Relaxed structures from a DFT study of interstitial C in ZnSe (F-43m)

They can include metastable forms and reference structures, such as a clean host or a free molecule. Learned potentials proposed many of the starting structures, and made any amorphous part.

A periodic cell (CSe27Zn27, atomic moments summing to 1.2 μB), relaxed in r2SCAN:
55
Lattice="-8.4998 0 8.4998 0 8.4998 8.4998 -8.4998 8.4998 0" pbc="T T T"
Zn -0.222 2.731 2.767
Zn -5.646 2.839 2.831
Zn -8.488 5.67 2.823
Zn -2.777 5.64 2.865
Zn -5.397 8.33 3.007
Se -7.075 7.105 4.237
Se -4.243 4.256 4.259
Se -10 9.865 4.299
Zn -8.477 2.835 5.656
Zn -2.799 2.865 5.654
Zn -5.668 5.696 5.652
Zn -14.201 8.498 5.715
Zn -8.5 8.526 5.668
Zn -2.79 8.479 5.693
Se -12.656 9.9 7.022
Se -7.073 4.27 7.076
Se -9.898 7.066 7.066
Se -4.246 7.082 7.086
Se -7.08 9.915 7.083
Se -9.883 12.757 7.079
Zn -5.403 3.046 8.297
Zn -14.2 5.711 8.492
Zn -8.496 5.684 8.51
Zn -2.803 5.68 8.476
Zn -11.289 8.494 8.499
Zn -5.661 8.513 8.501
Zn -8.49 11.344 8.503
Zn -0.198 8.576 8.6
Se -14.75 9.851 9.816
Se -9.958 4.279 9.871
Se -12.649 6.995 9.908
Se -7.075 7.082 9.916
Se -9.897 9.914 9.924
Se -4.242 9.917 9.916
Se -12.675 12.81 9.942
Se -7.07 12.753 9.923
C -16.571 9.868 9.999
Se -9.981 15.534 9.966
Zn -5.722 5.625 11.34
Zn -8.486 8.504 11.341
Zn -11.291 11.35 11.344
Zn -11.4 16.96 11.365
Se -15.669 12.659 12.67
Se -9.879 7.072 12.767
Se -12.666 9.937 12.823
Se -7.064 9.917 12.756
Se -9.897 12.768 12.771
Se -12.825 15.546 12.777
Zn -14.214 11.35 14.126
Zn -16.931 14.164 14.166
Zn -11.357 14.173 14.166
Se -9.949 9.964 15.549
Se -12.812 12.768 15.556
Se -15.656 15.65 15.659
Zn -11.379 11.371 16.961

A periodic cell (CSe27Zn27, charge +4), relaxed in HSE06:
55
Lattice="-8.4998 0 8.4998 0 8.4998 8.4998 -8.4998 8.4998 0" pbc="T T T"
Zn -0.065 0.055 0.066
Zn -2.558 2.547 0.238
Zn -5.823 5.839 0.16
Zn -2.547 0.216 2.551
Zn -0.243 2.549 2.555
Zn -8.414 5.632 2.82
Zn -5.645 8.432 2.835
Zn -5.644 2.853 2.865
Zn -2.874 5.648 2.873
Se -4.239 4.224 4.247
Se -7.045 7.034 4.233
Se -9.891 9.874 4.3
Zn -8.432 2.814 5.649
Zn -2.859 2.85 5.648
Zn -5.647 5.636 5.649
Zn -8.416 8.42 5.641
Zn -2.832 8.428 5.645
Zn -10.882 5.697 5.66
Zn -5.682 10.922 5.675
Zn -5.834 0.158 5.834
Zn -0.155 5.837 5.821
Se -4.225 7.028 7.048
Se -9.884 12.691 7.045
Se -7.044 4.211 7.05
Se -7.136 9.841 7.144
Se -12.702 9.888 7.067
Se -9.837 7.141 7.163
Zn -5.647 2.812 8.436
Zn -8.425 5.616 8.426
Zn -2.808 5.631 8.417
Zn -5.631 8.419 8.416
Zn -11.333 8.53 8.536
Zn -8.517 11.338 8.522
Se -7.157 7.144 9.834
Se -12.686 12.684 9.831
Se -9.907 4.295 9.903
Se -12.7 7.062 9.909
Se -15.516 9.896 9.924
Se -9.917 9.926 9.921
Se -4.297 9.875 9.899
Se -7.043 12.693 9.894
Se -9.903 15.489 9.913
Zn -5.658 5.697 10.877
Zn -8.532 8.531 11.332
Zn -11.323 11.327 11.323
Se -9.905 7.061 12.699
Se -12.693 9.846 12.699
Se -7.064 9.89 12.703
Se -9.832 12.681 12.692
Se -12.942 15.234 12.943
Se -15.217 12.966 12.958
C -13.729 13.752 13.727
Se -12.962 12.973 15.218
Se -9.918 9.898 15.516
Se -15.663 15.657 15.666

A periodic cell (CSe27Zn27, charge +3, net moment 1 μB), relaxed in HSE06:
55
Lattice="-8.4998 0 8.4998 0 8.4998 8.4998 -8.4998 8.4998 0" pbc="T T T"
Zn -0.028 0.024 0.03
Zn -5.755 5.764 0.065
Zn -2.572 2.575 0.213
Zn -2.557 0.212 2.559
Zn -0.215 2.573 2.57
Zn -8.428 5.63 2.823
Zn -5.647 8.434 2.834
Zn -5.67 2.861 2.864
Zn -2.872 5.681 2.872
Se -4.237 4.228 4.241
Se -7.056 7.04 4.24
Se -9.893 9.889 4.295
Zn -8.436 2.812 5.646
Zn -2.83 8.433 5.648
Zn -5.746 0.063 5.747
Zn -2.861 2.86 5.671
Zn -5.649 5.636 5.652
Zn -10.959 5.678 5.656
Zn -8.43 8.43 5.656
Zn -5.672 10.988 5.671
Zn -0.063 5.761 5.752
Se -7.056 4.215 7.061
Se -4.233 7.039 7.06
Se -9.863 7.125 7.144
Se -12.717 9.887 7.059
Se -7.125 9.86 7.133
Se -9.886 12.712 7.051
Zn -5.643 2.811 8.438
Zn -8.433 5.638 8.435
Zn -2.816 5.629 8.43
Zn -5.649 8.429 8.432
Zn -11.344 8.529 8.532
Zn -8.52 11.344 8.524
Se -12.696 12.684 9.847
Se -9.907 4.295 9.907
Se -12.724 7.061 9.902
Se -7.14 7.127 9.865
Se -15.528 9.895 9.915
Se -9.918 9.919 9.92
Se -4.291 9.89 9.898
Se -7.049 12.714 9.893
Se -9.9 15.507 9.906
Zn -5.654 5.677 10.956
Zn -8.53 8.53 11.344
Zn -11.328 11.32 11.33
Se -9.898 7.06 12.724
Se -12.704 9.846 12.709
Se -7.057 9.888 12.72
Se -9.845 12.684 12.702
Se -12.939 15.282 12.942
Se -15.276 12.967 12.966
C -13.722 13.744 13.719
Se -12.97 12.973 15.277
Se -9.912 9.896 15.531
Se -15.636 15.64 15.636

A periodic cell (CSe27Zn27, charge +2), relaxed in HSE06:
55
Lattice="-8.4998 0 8.4998 0 8.4998 8.4998 -8.4998 8.4998 0" pbc="T T T"
Zn -2.912 3.025 0.214
Zn -5.725 8.494 2.775
Zn -5.632 2.795 2.866
Zn -0.213 3.028 2.916
Zn -2.913 5.816 2.909
Se -4.249 4.267 4.25
Se -7.128 7.113 4.188
Se -9.924 9.896 4.214
Zn -2.866 2.797 5.633
Zn -8.286 3.024 5.587
Zn -5.589 5.816 5.586
Zn -8.537 14.004 5.58
Zn -11.326 5.682 5.672
Zn -8.506 8.521 5.663
Zn -2.793 8.478 5.707
Zn -5.669 11.268 5.669
Se -7.04 4.456 7.039
Se -9.939 7.118 7.061
Se -4.192 7.109 7.13
Se -12.787 9.896 7.075
Se -7.082 9.889 7.084
Se -9.936 12.668 7.066
Zn -5.585 3.028 8.286
C -8.493 0.895 8.508
Zn -8.5 5.8 8.499
Zn -11.337 8.523 8.493
Zn -5.663 8.523 8.507
Zn -8.5 11.298 8.5
Zn -11.422 14.003 8.465
Zn -5.576 14.003 8.535
Zn -8.496 15.976 8.508
Se -15.801 10.199 9.694
Se -12.811 7.114 9.87
Se -7.059 7.117 9.94
Se -9.916 9.89 9.917
Se -4.209 9.893 9.927
Se -7.061 12.667 9.937
Se -9.959 4.456 9.96
Se -12.805 12.664 9.959
Se -10.062 15.255 10.066
Zn -5.674 5.681 11.326
Zn -8.493 8.523 11.335
Zn -11.331 11.268 11.331
Zn -11.332 16.966 11.335
Zn -8.462 14 11.424
Se -12.751 9.859 12.748
Se -15.54 12.667 12.697
Se -9.869 7.11 12.807
Se -7.073 9.894 12.788
Se -9.957 12.662 12.808
Se -12.75 15.559 12.751
Zn -14.167 16.967 14.167
Se -15.437 15.259 15.439
Se -12.69 12.663 15.541
Se -9.685 10.183 15.815

A periodic cell (CSe27Zn27, charge +1, net moment 1 μB), relaxed in HSE06:
55
Lattice="-8.4998 0 8.4998 0 8.4998 8.4998 -8.4998 8.4998 0" pbc="T T T"
Zn -0.11 0.072 0.107
Zn -0.208 2.723 2.757
Zn -2.789 5.629 2.857
Zn -5.322 8.163 3.159
Se -4.253 4.242 4.248
Se -7.125 7.064 4.261
Se -9.986 9.846 4.269
Zn -2.796 2.855 5.633
Zn -5.667 5.679 5.647
Zn -5.74 11.348 5.643
Zn -8.524 8.517 5.697
Zn -2.764 8.461 5.712
Se -7.117 4.281 7.045
Se -12.696 9.885 7.022
Se -9.937 7.063 7.073
Se -4.249 7.075 7.077
Se -7.092 9.901 7.083
Se -9.892 12.751 7.067
Zn -5.286 3.21 8.113
Zn -8.514 5.701 8.512
Zn -2.77 5.712 8.459
Zn -11.298 8.509 8.508
Zn -5.67 8.501 8.495
Zn -8.501 11.334 8.491
Zn -2.913 11.356 8.465
Zn -5.73 14.175 8.486
Se -9.959 4.249 9.859
Se -12.695 7.012 9.891
Se -7.088 7.08 9.909
Se -9.901 9.91 9.918
Se -4.263 9.904 9.909
Se -7.093 12.734 9.919
Se -12.671 12.82 9.932
C -16.356 9.871 9.96
Se -9.954 15.572 9.96
Se -14.634 10.119 10.064
Zn -5.739 5.637 11.337
Zn -8.499 8.492 11.334
Zn -11.283 11.336 11.331
Zn -5.665 11.33 11.322
Zn -8.515 14.138 11.307
Zn -2.926 8.46 11.354
Se -7.087 9.914 12.735
Se -15.669 12.652 12.658
Se -9.889 7.058 12.76
Se -12.675 9.932 12.83
Se -9.918 12.76 12.768
Se -12.835 15.548 12.767
Zn -8.505 11.313 14.134
Zn -5.733 8.492 14.178
Zn -16.944 14.156 14.161
Zn -11.379 14.17 14.162
Se -9.931 9.954 15.593
Se -12.821 12.759 15.555
Se -15.648 15.645 15.655

A periodic cell (CSe27Zn27, net moment 2 μB), relaxed in HSE06:
55
Lattice="-8.4998 0 8.4998 0 8.4998 8.4998 -8.4998 8.4998 0" pbc="T T T"
Zn -0.21 0.095 0.124
Zn -0.166 2.741 2.777
Zn -5.653 2.844 2.835
Zn -2.764 5.625 2.873
Zn -5.399 8.32 2.985
Se -7.081 7.105 4.226
Se -4.248 4.258 4.262
Se -9.985 9.873 4.293
Zn -2.784 2.873 5.645
Zn -5.677 5.696 5.646
Zn -5.713 11.351 5.642
Zn -8.487 2.833 5.654
Zn -14.205 8.501 5.725
Zn -8.503 8.522 5.666
Zn -2.804 8.483 5.687
Se -12.636 9.902 7.008
Se -7.077 4.267 7.067
Se -9.895 7.06 7.062
Se -4.255 7.083 7.081
Se -7.085 9.914 7.087
Se -9.889 12.766 7.087
Zn -5.399 3.046 8.279
Zn -14.198 5.711 8.495
Zn -8.494 5.681 8.511
Zn -2.819 5.685 8.48
Zn -11.286 8.485 8.495
Zn -5.662 8.515 8.505
Zn -8.496 11.344 8.504
Se -14.756 9.709 9.656
Se -9.94 4.271 9.878
Se -12.628 6.978 9.908
Se -7.079 7.087 9.918
Se -9.903 9.911 9.924
Se -4.247 9.921 9.917
Se -12.694 12.8 9.946
Se -7.076 12.751 9.921
C -16.524 9.88 10.022
Se -9.989 15.536 9.972
Zn -5.716 5.645 11.348
Zn -8.489 8.506 11.346
Zn -11.3 11.34 11.339
Zn -8.495 14.164 11.324
Zn -2.899 8.477 11.374
Se -15.654 12.673 12.679
Se -9.884 7.076 12.771
Se -12.691 9.938 12.806
Se -7.066 9.918 12.757
Se -9.905 12.762 12.766
Se -12.821 15.557 12.784
Zn -16.938 14.17 14.174
Zn -11.358 14.171 14.167
Se -9.957 9.964 15.552
Se -12.809 12.767 15.563
Se -15.661 15.646 15.662
Zn -11.374 11.377 16.977

A periodic cell (CSe27Zn27, charge -1, net moment 1 μB), relaxed in HSE06:
55
Lattice="-8.4998 0 8.4998 0 8.4998 8.4998 -8.4998 8.4998 0" pbc="T T T"
Zn -0.048 2.851 2.869
Zn -2.935 5.687 2.898
Zn -11.166 8.457 2.864
Zn -5.733 8.514 2.874
Se -4.368 4.219 4.234
Se -7.127 7.059 4.277
Se -9.958 9.962 4.324
Zn -2.938 2.88 5.687
Zn -5.662 5.696 5.72
Zn -0.071 5.67 5.692
Zn -8.566 8.486 5.662
Zn -5.707 11.318 5.71
Zn -2.965 8.498 5.821
Se -7.221 9.938 7.044
Se -7.139 4.256 7.08
Se -10.012 7.088 7.073
Se -12.832 9.917 7.096
Se -10.016 12.772 7.104
Se -4.442 7.15 7.212
Zn -11.124 3.031 8.39
Zn -5.744 2.854 8.519
Zn -8.595 5.66 8.457
Zn -2.943 5.741 8.501
Zn -11.402 8.523 8.518
Zn -0.027 8.476 8.499
Zn -8.568 11.377 8.505
Zn -5.715 14.151 8.531
Zn -6.096 8.65 8.792
Se -3.418 9.548 9.381
Se -12.816 7.095 9.942
Se -15.645 9.919 9.943
Se -9.975 9.916 9.938
Se -7.101 12.716 9.926
Se -12.819 12.753 9.941
Se -9.848 15.461 9.916
Se -9.925 4.339 9.998
Se -7.313 6.962 10.004
C -5.172 9.804 10.041
Zn -5.738 5.679 11.343
Zn -5.653 11.19 11.268
Zn -8.472 14.096 11.342
Zn -8.627 8.478 11.416
Zn -11.392 11.341 11.351
Se -12.787 15.64 12.683
Se -10.05 7.082 12.845
Se -12.794 9.909 12.786
Se -7.17 9.905 12.752
Se -15.619 12.747 12.801
Se -9.968 12.756 12.758
Zn -5.735 8.522 14.136
Zn -8.502 11.342 14.122
Zn -11.426 14.206 14.115
Se -9.847 9.908 15.512
Se -12.77 12.766 15.582
Se -15.593 15.559 15.578

A periodic cell (CSe27Zn27, charge -2), relaxed in HSE06:
55
Lattice="-8.4998 0 8.4998 0 8.4998 8.4998 -8.4998 8.4998 0" pbc="T T T"
Zn -0.257 0.087 0.27
Zn -8.5 11.337 2.933
Se -4.221 4.245 4.186
Se -7.066 7.041 4.183
Se -9.967 9.832 4.22
Zn -2.779 2.857 5.622
Zn -5.628 5.669 5.618
Zn -8.505 8.468 5.639
Zn -8.51 2.831 5.694
Zn -6.067 0.431 6.027
Se -9.915 6.959 6.961
Se -7.011 9.837 7.032
Se -9.808 12.726 7.01
Se -7.066 4.259 7.062
Se -4.2 7.043 7.072
Se -12.707 10.033 7.129
Zn -11.278 8.446 8.366
Zn -11.22 14.116 8.447
Zn -5.692 2.863 8.525
Zn -8.485 5.702 8.5
Zn -5.625 8.476 8.537
Zn -8.389 11.324 8.457
Zn -2.884 11.273 8.554
Se -6.915 12.8 9.706
Se -12.717 7.064 9.797
Se -9.799 9.801 9.804
Se -12.619 12.625 9.815
Se -9.886 4.202 9.902
Se -6.942 6.953 9.947
Se -4.187 9.8 10.018
Se -15.603 9.937 9.961
Se -10.034 15.527 10.057
Zn -11.222 11.203 11.222
Zn -5.657 11.371 11.207
Zn -8.379 14.081 11.154
Zn -11.302 5.672 11.253
Zn -8.384 8.42 11.286
Zn -14.138 8.454 11.257
Zn -13.674 14.2 11.344
Zn -11.595 16.668 11.686
Se -9.74 12.593 12.576
C -12.453 15.162 12.553
Se -9.863 7.058 12.7
Se -12.695 9.851 12.669
Se -7.128 10.02 12.673
Se -15.485 12.731 12.686
Zn -11.237 14.121 13.685
Se -13.808 15.355 13.93
Zn -11.293 8.466 14.132
Zn -14.117 11.315 14.118
Zn -16.819 14.219 14.113
Se -12.557 12.615 15.449
Se -9.945 9.908 15.596
Se -15.941 15.67 15.873
Zn -13.874 14.435 16.396

A periodic cell (CSe27Zn27), relaxed in HSE06:
55
Lattice="-8.4998 0 8.4998 0 8.4998 8.4998 -8.4998 8.4998 0" pbc="T T T"
Zn -0.335 2.604 2.742
Zn -2.82 5.667 2.846
Zn -5.422 8.358 2.952
Se -4.271 4.262 4.237
Se -7.087 7.114 4.216
Se -10.07 9.817 4.338
Zn -5.675 5.708 5.64
Zn -8.484 2.818 5.67
Zn -2.833 2.889 5.654
Zn -8.52 8.498 5.68
Se -12.661 9.828 6.972
Se -7.044 4.246 7.068
Se -9.905 7.022 7.074
Se -4.243 7.092 7.073
Se -7.095 9.904 7.073
Se -9.903 12.767 7.074
Zn -5.313 2.992 8.215
Zn -8.489 5.636 8.515
Zn -2.764 5.74 8.471
Zn -11.289 8.481 8.49
Zn -5.683 8.493 8.492
Zn -8.511 11.332 8.484
Zn -2.889 11.344 8.456
Zn -5.715 14.164 8.459
Zn -16.957 8.621 8.655
Se -9.988 4.257 9.881
Se -12.714 7.02 9.866
Se -7.085 7.054 9.915
Se -9.911 9.905 9.913
Se -4.266 9.898 9.906
Se -7.095 12.738 9.908
Se -12.642 12.837 9.91
Se -9.924 15.604 9.935
C -16.351 9.892 10.02
Se -14.654 10.481 10.294
Zn -2.93 8.429 11.346
Zn -8.503 8.482 11.326
Zn -5.672 11.328 11.318
Zn -11.293 11.355 11.337
Zn -14.258 14.058 11.339
Zn -8.509 14.173 11.305
Se -7.087 9.902 12.735
Se -15.736 12.636 12.668
Se -12.833 15.493 12.745
Se -9.899 7.066 12.764
Se -12.651 9.923 12.831
Se -9.879 12.758 12.767
Zn -5.716 8.452 14.148
Zn -14.244 11.347 14.095
Zn -11.253 8.49 14.219
Zn -11.362 14.147 14.16
Zn -16.943 14.15 14.153
Se -12.818 12.732 15.545
Se -9.89 9.933 15.618
Se -15.641 15.634 15.637

A periodic cell (CSe27Zn27, charge +4), relaxed in DD-RSH-CAM:
55
Lattice="-8.4998 0 8.4998 0 8.4998 8.4998 -8.4998 8.4998 0" pbc="T T T"
Zn -0.067 0.056 0.068
Zn -2.579 2.567 0.228
Zn -5.817 5.833 0.156
Zn -2.566 0.206 2.57
Zn -0.233 2.569 2.575
Zn -8.41 5.625 2.816
Zn -5.64 8.428 2.832
Zn -5.644 2.853 2.866
Zn -2.875 5.646 2.874
Se -4.24 4.225 4.248
Se -7.045 7.034 4.23
Se -9.891 9.874 4.309
Zn -8.43 2.809 5.644
Zn -2.859 2.849 5.648
Zn -5.647 5.635 5.649
Zn -8.415 8.419 5.646
Zn -2.828 8.425 5.64
Zn -10.881 5.698 5.663
Zn -5.683 10.921 5.676
Zn -5.827 0.154 5.828
Zn -0.151 5.831 5.814
Se -4.223 7.028 7.049
Se -9.879 12.685 7.039
Se -7.045 4.208 7.051
Se -12.696 9.884 7.062
Se -9.839 7.149 7.171
Se -7.143 9.846 7.151
Zn -5.642 2.807 8.434
Zn -8.425 5.618 8.426
Zn -2.804 5.624 8.413
Zn -5.635 8.418 8.416
Zn -11.332 8.533 8.539
Zn -8.52 11.337 8.526
Se -7.165 7.152 9.835
Se -12.684 12.682 9.832
Se -9.908 4.303 9.903
Se -12.695 7.059 9.905
Se -15.515 9.905 9.931
Se -9.918 9.929 9.922
Se -4.305 9.876 9.899
Se -7.037 12.687 9.889
Se -9.91 15.487 9.92
Zn -5.661 5.699 10.875
Zn -8.535 8.533 11.331
Zn -11.323 11.326 11.323
Se -9.901 7.057 12.693
Se -12.691 9.847 12.696
Se -7.059 9.886 12.697
Se -9.833 12.68 12.69
Se -12.943 15.229 12.944
Se -15.213 12.968 12.956
C -13.73 13.753 13.728
Se -12.961 12.975 15.214
Se -9.925 9.906 15.514
Se -15.661 15.655 15.663

A periodic cell (CSe27Zn27, charge +3, net moment 1 μB), relaxed in DD-RSH-CAM:
55
Lattice="-8.4998 0 8.4998 0 8.4998 8.4998 -8.4998 8.4998 0" pbc="T T T"
Zn -0.03 0.026 0.033
Zn -5.751 5.76 0.062
Zn -2.593 2.596 0.202
Zn -2.577 0.2 2.58
Zn -0.204 2.594 2.59
Zn -8.426 5.626 2.82
Zn -5.644 8.432 2.832
Zn -5.669 2.86 2.864
Zn -2.872 5.68 2.873
Se -4.236 4.228 4.24
Se -7.057 7.041 4.24
Se -9.893 9.89 4.301
Zn -8.434 2.807 5.643
Zn -2.828 8.431 5.646
Zn -5.742 0.059 5.743
Zn -2.861 2.858 5.671
Zn -5.649 5.635 5.652
Zn -10.957 5.677 5.659
Zn -0.06 5.758 5.748
Zn -8.43 8.429 5.66
Zn -5.672 10.987 5.672
Se -9.883 12.708 7.046
Se -7.057 4.214 7.062
Se -4.232 7.04 7.061
Se -12.714 9.884 7.055
Se -7.13 9.863 7.138
Se -9.865 7.131 7.15
Zn -5.64 2.806 8.437
Zn -8.433 5.64 8.435
Zn -2.813 5.625 8.428
Zn -5.652 8.428 8.433
Zn -11.344 8.53 8.534
Zn -8.522 11.344 8.526
Se -12.694 12.682 9.846
Se -9.908 4.302 9.908
Se -12.721 7.058 9.899
Se -7.146 7.133 9.866
Se -15.527 9.902 9.922
Se -9.919 9.921 9.921
Se -4.298 9.892 9.898
Se -7.044 12.711 9.889
Se -9.906 15.506 9.912
Zn -5.656 5.677 10.954
Zn -8.532 8.532 11.344
Zn -11.327 11.319 11.329
Se -9.895 7.058 12.721
Se -12.702 9.846 12.707
Se -7.053 9.885 12.717
Se -9.845 12.682 12.7
Se -12.936 15.276 12.938
Se -15.271 12.965 12.961
C -13.719 13.741 13.716
Se -12.965 12.972 15.271
Se -9.919 9.903 15.531
Se -15.634 15.64 15.634

A periodic cell (CSe27Zn27, charge +2), relaxed in DD-RSH-CAM:
55
Lattice="-8.4998 0 8.4998 0 8.4998 8.4998 -8.4998 8.4998 0" pbc="T T T"
Zn -2.905 3.025 0.223
Zn -5.634 2.804 2.864
Zn -0.224 3.03 2.911
Zn -2.919 5.833 2.914
Se -4.249 4.274 4.25
Se -7.131 7.12 4.182
Se -9.929 9.901 4.219
Zn -2.864 2.807 5.636
Zn -8.277 3.024 5.594
Zn -5.584 5.833 5.58
Zn -8.531 13.996 5.568
Zn -11.327 5.678 5.672
Zn -8.504 8.523 5.661
Zn -2.773 8.495 5.726
Zn -5.667 11.259 5.667
Se -7.038 4.477 7.035
Se -9.944 7.125 7.055
Se -4.185 7.116 7.133
Se -12.782 9.902 7.07
Se -7.083 9.892 7.086
Se -9.93 12.679 7.071
Zn -5.59 3.031 8.275
C -8.492 0.867 8.51
Zn -8.5 5.809 8.499
Zn -11.339 8.523 8.495
Zn -5.661 8.523 8.505
Zn -8.5 11.3 8.499
Zn -11.433 13.995 8.471
Zn -5.565 13.995 8.529
Zn -8.495 15.915 8.508
Se -15.821 10.191 9.674
Se -12.818 7.121 9.867
Se -7.054 7.123 9.944
Se -9.914 9.892 9.915
Se -4.215 9.899 9.93
Se -7.067 12.676 9.93
Se -9.962 4.476 9.962
Se -12.809 12.654 9.964
Se -10.079 15.246 10.082
Zn -5.673 5.679 11.328
Zn -14.242 8.511 11.257
Zn -8.495 8.522 11.338
Zn -11.332 11.259 11.333
Zn -11.334 16.97 11.337
Zn -8.467 13.993 11.434
Se -12.752 9.837 12.748
Se -15.537 12.655 12.692
Se -9.867 7.116 12.814
Se -7.069 9.899 12.782
Se -9.96 12.652 12.811
Se -12.749 15.563 12.751
Zn -14.164 16.971 14.165
Se -15.421 15.248 15.422
Se -12.687 12.652 15.538
Se -9.664 10.172 15.837

A periodic cell (CSe27Zn27, charge +1, net moment 1 μB), relaxed in DD-RSH-CAM:
55
Lattice="-8.4998 0 8.4998 0 8.4998 8.4998 -8.4998 8.4998 0" pbc="T T T"
Zn -0.116 0.04 0.081
Zn -0.205 2.744 2.782
Zn -2.786 5.627 2.856
Zn -5.316 8.158 3.173
Se -4.259 4.249 4.249
Se -7.135 7.074 4.253
Se -9.986 9.844 4.27
Zn -2.797 2.854 5.629
Zn -5.684 5.682 5.642
Zn -5.735 11.337 5.638
Zn -8.525 8.514 5.701
Zn -2.756 8.461 5.723
Se -7.124 4.282 7.046
Se -12.698 9.889 7.025
Se -9.941 7.069 7.078
Se -4.26 7.073 7.072
Se -7.09 9.902 7.084
Se -9.894 12.743 7.07
Zn -5.277 3.229 8.103
Zn -8.517 5.698 8.514
Zn -2.762 5.721 8.455
Zn -11.308 8.509 8.511
Zn -5.667 8.501 8.496
Zn -8.498 11.33 8.496
Zn -2.912 11.356 8.461
Zn -5.721 14.175 8.489
Se -9.958 4.247 9.858
Se -12.698 7.014 9.896
Se -7.086 7.079 9.906
Se -9.907 9.909 9.918
Se -4.259 9.91 9.91
Se -7.085 12.736 9.918
Se -12.658 12.83 9.928
C -16.349 9.868 9.956
Se -9.954 15.568 9.973
Se -14.644 10.116 10.051
Zn -5.735 5.63 11.33
Zn -8.495 8.493 11.331
Zn -11.288 11.332 11.33
Zn -5.663 11.328 11.325
Zn -8.515 14.128 11.311
Zn -2.929 8.459 11.357
Se -7.085 9.914 12.74
Se -15.674 12.66 12.667
Se -9.89 7.067 12.753
Se -12.664 9.927 12.834
Se -9.93 12.761 12.768
Se -12.837 15.54 12.765
Zn -8.506 11.316 14.129
Zn -5.723 8.493 14.178
Zn -16.953 14.159 14.164
Zn -11.378 14.169 14.167
Se -9.922 9.963 15.591
Se -12.827 12.757 15.551
Se -15.642 15.642 15.648

A periodic cell (CSe27Zn27, charge -1, net moment 1 μB), relaxed in DD-RSH-CAM:
55
Lattice="-8.4998 0 8.4998 0 8.4998 8.4998 -8.4998 8.4998 0" pbc="T T T"
Zn -0.05 2.849 2.87
Zn -2.934 5.691 2.899
Zn -11.167 8.456 2.858
Zn -5.733 8.514 2.874
Se -4.365 4.224 4.237
Se -7.126 7.061 4.278
Se -9.962 9.963 4.326
Zn -2.938 2.879 5.69
Zn -5.665 5.695 5.719
Zn -0.071 5.669 5.692
Zn -8.567 8.485 5.662
Zn -5.704 11.317 5.71
Zn -2.971 8.5 5.834
Se -7.218 9.94 7.041
Se -7.137 4.258 7.081
Se -10.017 7.089 7.07
Se -12.833 9.917 7.098
Se -10.019 12.777 7.108
Se -4.458 7.153 7.218
Zn -11.12 3.031 8.383
Zn -5.744 2.853 8.521
Zn -8.597 5.66 8.454
Zn -2.947 5.748 8.502
Zn -11.401 8.523 8.519
Zn -0.031 8.475 8.501
Zn -8.567 11.377 8.503
Zn -5.715 14.152 8.531
Zn -6.088 8.638 8.783
Se -3.424 9.542 9.366
Se -12.816 7.098 9.941
Se -15.647 9.919 9.943
Se -9.972 9.917 9.936
Se -7.094 12.71 9.926
Se -12.815 12.753 9.938
Se -9.843 15.453 9.92
Se -9.926 4.343 10.001
Se -7.314 6.957 10.008
C -5.17 9.798 10.043
Zn -5.734 5.676 11.344
Zn -5.645 11.192 11.274
Zn -8.466 14.088 11.348
Zn -8.629 8.476 11.417
Zn -11.392 11.339 11.351
Se -7.167 9.904 12.748
Se -12.79 15.646 12.678
Se -12.789 9.907 12.786
Se -15.617 12.746 12.801
Se -9.975 12.759 12.76
Se -10.056 7.088 12.854
Zn -5.735 8.522 14.137
Zn -8.496 11.349 14.116
Zn -11.433 14.208 14.113
Se -9.838 9.909 15.505
Se -12.773 12.769 15.582
Se -15.594 15.56 15.578

A periodic cell (CSe27Zn27, charge -2), relaxed in DD-RSH-CAM:
55
Lattice="-8.4998 0 8.4998 0 8.4998 8.4998 -8.4998 8.4998 0" pbc="T T T"
Zn -0.289 0.103 0.301
Zn -8.507 11.323 2.925
Se -4.218 4.259 4.191
Se -7.064 7.043 4.181
Se -9.971 9.832 4.229
Zn -2.781 2.862 5.625
Zn -5.634 5.668 5.623
Zn -8.504 8.462 5.64
Zn -8.512 2.832 5.685
Zn -6.098 0.426 6.055
Se -9.922 6.957 6.961
Se -7.01 9.837 7.033
Se -9.792 12.742 6.985
Se -7.069 4.254 7.063
Se -4.195 7.041 7.066
Se -12.709 10.026 7.119
Zn -11.281 8.448 8.364
Zn -8.387 11.335 8.448
Zn -11.209 14.115 8.438
Zn -5.687 2.863 8.525
Zn -8.482 5.702 8.5
Zn -5.623 8.465 8.534
Zn -2.875 11.261 8.565
Se -6.89 12.815 9.678
Se -12.725 7.059 9.786
Se -9.785 9.8 9.796
Se -12.609 12.628 9.811
Se -9.881 4.207 9.902
Se -6.941 6.951 9.956
Se -4.197 9.797 10.024
Se -15.597 9.939 9.952
Se -10.053 15.521 10.077
Zn -8.366 14.085 11.14
Zn -11.304 5.679 11.25
Zn -14.138 8.45 11.249
Zn -11.219 11.196 11.219
Zn -5.654 11.385 11.207
Zn -8.381 8.416 11.294
Zn -13.691 14.187 11.354
Zn -11.614 16.678 11.703
Se -9.733 12.597 12.558
C -12.465 15.155 12.565
Se -9.858 7.049 12.706
Se -12.694 9.845 12.667
Se -7.115 10.019 12.666
Se -15.488 12.722 12.671
Zn -11.243 14.112 13.703
Se -13.813 15.361 13.928
Zn -11.286 8.464 14.132
Zn -14.113 11.311 14.112
Zn -16.778 14.239 14.112
Se -12.542 12.603 15.451
Se -9.939 9.911 15.59
Se -15.966 15.69 15.913
Zn -13.89 14.423 16.383
